Relaxed structures: Y2Sc4Ge3O2

One point defect at a time was put into Y2Sc4Ge3O2: Ge vacancy (8-fold site); Y vacancy. The perfect cell has 33 atoms. Its lattice was held, and the atoms relaxed.

Y2Sc4Ge3O2 (I4/mmm), relaxed in r2SCAN+rVV10:
{"group": "I4/mmm", "cell": {"a": 4.246, "c": 22.808}, "sites": [["Ge", "2a", 0, 0, 0], ["Ge", "4e", 0, 0, 0.1718], ["O", "4e", 0, 0, 0.4096], ["Sc", "8g", 0, 0.5, 0.0788], ["Y", "4e", 0, 0, 0.3047]]}

A neutral Ge vacancy (8-fold site) in Y2Sc4Ge3O2 (I4/mmm), 33-atom cell, relaxed in r2SCAN:
{"group": "Fmmm", "cell": {"a": 6.021, "b": 18.063, "c": 22.883}, "sites": [["Ge", "8h", 0, 0.1642, 0.5], ["Ge", "8i", 0, 0, 0.1695], ["Ge", "16m", 0, 0.166, 0.3292], ["O", "8i", 0, 0, 0.4105], ["O", "16m", 0, 0.1664, 0.0897], ["Sc", "16j", 0.25, 0.25, 0.0776], ["Sc", "32p", 0.2482, 0.0838, 0.4188], ["Y", "8i", 0, 0, 0.3036], ["Y", "16m", 0, 0.1681, 0.1956]]}

A neutral Ge vacancy (8-fold site) in Y2Sc4Ge3O2 (I4/mmm), 33-atom cell, relaxed in PBEsol:
{"group": "Fmmm", "cell": {"a": 5.964, "b": 17.892, "c": 22.7}, "sites": [["Ge", "8h", 0, 0.1646, 0.5], ["Ge", "8i", 0, 0, 0.1689], ["Ge", "16m", 0, 0.1661, 0.3294], ["O", "8i", 0, 0, 0.4109], ["O", "16m", 0, 0.1664, 0.0899], ["Sc", "16j", 0.25, 0.25, 0.0779], ["Sc", "32p", 0.2482, 0.0838, 0.4188], ["Y", "8i", 0, 0, 0.3032], ["Y", "16m", 0, 0.168, 0.1959]]}

A neutral Ge vacancy (8-fold site) in Y2Sc4Ge3O2 (I4/mmm), 33-atom cell, relaxed in r2SCAN+rVV10:
{"group": "Fmmm", "cell": {"a": 6.005, "b": 18.015, "c": 22.808}, "sites": [["Ge", "8h", 0, 0.1644, 0.5], ["Ge", "8i", 0, 0, 0.1693], ["Ge", "16m", 0, 0.1661, 0.3293], ["O", "8i", 0, 0, 0.4107], ["O", "16m", 0, 0.1663, 0.0896], ["Sc", "16j", 0.25, 0.25, 0.0777], ["Sc", "32p", 0.2485, 0.0837, 0.4191], ["Y", "8i", 0, 0, 0.3035], ["Y", "16m", 0, 0.1679, 0.1957]]}

A neutral Y vacancy in Y2Sc4Ge3O2 (I4/mmm), 33-atom cell, relaxed in r2SCAN (doubtful: the result may have an error that comes from the set-up or the analysis):
{"group": "Fmm2", "cell": {"a": 6.021, "b": 18.063, "c": 22.883}, "sites": [["Ge", "4a", 0, 0, 0.1666], ["Ge", "4a", 0, 0, 0.3349], ["Ge", "4a", 0, 0, 0.5038], ["Ge", "8c", 0, 0.1662, 0.6604], ["Ge", "8c", 0, 0.1663, 0.8332], ["Ge", "8c", 0, 0.1696, 0.0034], ["O", "4a", 0, 0, 0.7425], ["O", "4a", 0, 0, 0.918], ["O", "8c", 0, 0.166, 0.4242], ["O", "8c", 0, 0.1671, 0.2411], ["Sc", "8b", 0.25, 0.25, 0.253], ["Sc", "8b", 0.25, 0.25, 0.4117], ["Sc", "16e", 0.246, 0.0814, 0.9178], ["Sc", "16e", 0.2496, 0.0828, 0.2546], ["Y", "4a", 0, 0, 0.6347], ["Y", "8c", 0, 0.1611, 0.1361], ["Y", "8c", 0, 0.1692, 0.5275]]}

A neutral Y vacancy in Y2Sc4Ge3O2 (I4/mmm), 33-atom cell, relaxed in PBEsol (doubtful: the result may have an error that comes from the set-up or the analysis):
{"group": "Fmm2", "cell": {"a": 5.964, "b": 17.892, "c": 22.7}, "sites": [["Ge", "4a", 0, 0, 0.4994], ["Ge", "4a", 0, 0, 0.6682], ["Ge", "4a", 0, 0, 0.8376], ["Ge", "8c", 0, 0.1659, 0.1666], ["Ge", "8c", 0, 0.1665, 0.9942], ["Ge", "8c", 0, 0.1692, 0.3365], ["O", "4a", 0, 0, 0.0754], ["O", "4a", 0, 0, 0.2522], ["O", "8c", 0, 0.1663, 0.7575], ["O", "8c", 0, 0.1671, 0.5746], ["Sc", "8b", 0.25, 0.25, 0.0865], ["Sc", "8b", 0.25, 0.25, 0.2452], ["Sc", "16e", 0.2465, 0.0816, 0.2509], ["Sc", "16e", 0.2496, 0.0829, 0.5874], ["Y", "4a", 0, 0, 0.9682], ["Y", "8c", 0, 0.1624, 0.4696], ["Y", "8c", 0, 0.1694, 0.8611]]}

A neutral Y vacancy in Y2Sc4Ge3O2 (I4/mmm), 33-atom cell, relaxed in r2SCAN+rVV10 (doubtful: the result may have an error that comes from the set-up or the analysis):
{"group": "Fmm2", "cell": {"a": 6.005, "b": 18.015, "c": 22.808}, "sites": [["Ge", "4a", 0, 0, 0.1628], ["Ge", "4a", 0, 0, 0.3317], ["Ge", "4a", 0, 0, 0.5004], ["Ge", "8c", 0, 0.1662, 0.8334], ["Ge", "8c", 0, 0.1663, 0.0061], ["Ge", "8c", 0, 0.1695, 0.6633], ["O", "4a", 0, 0, 0.7486], ["O", "4a", 0, 0, 0.9242], ["O", "8c", 0, 0.1661, 0.2425], ["O", "8c", 0, 0.1671, 0.4255], ["Sc", "8b", 0.25, 0.25, 0.255], ["Sc", "8b", 0.25, 0.25, 0.4136], ["Sc", "16e", 0.2461, 0.0814, 0.7489], ["Sc", "16e", 0.2496, 0.0828, 0.4121], ["Y", "4a", 0, 0, 0.0321], ["Y", "8c", 0, 0.1613, 0.5307], ["Y", "8c", 0, 0.1692, 0.139]]}
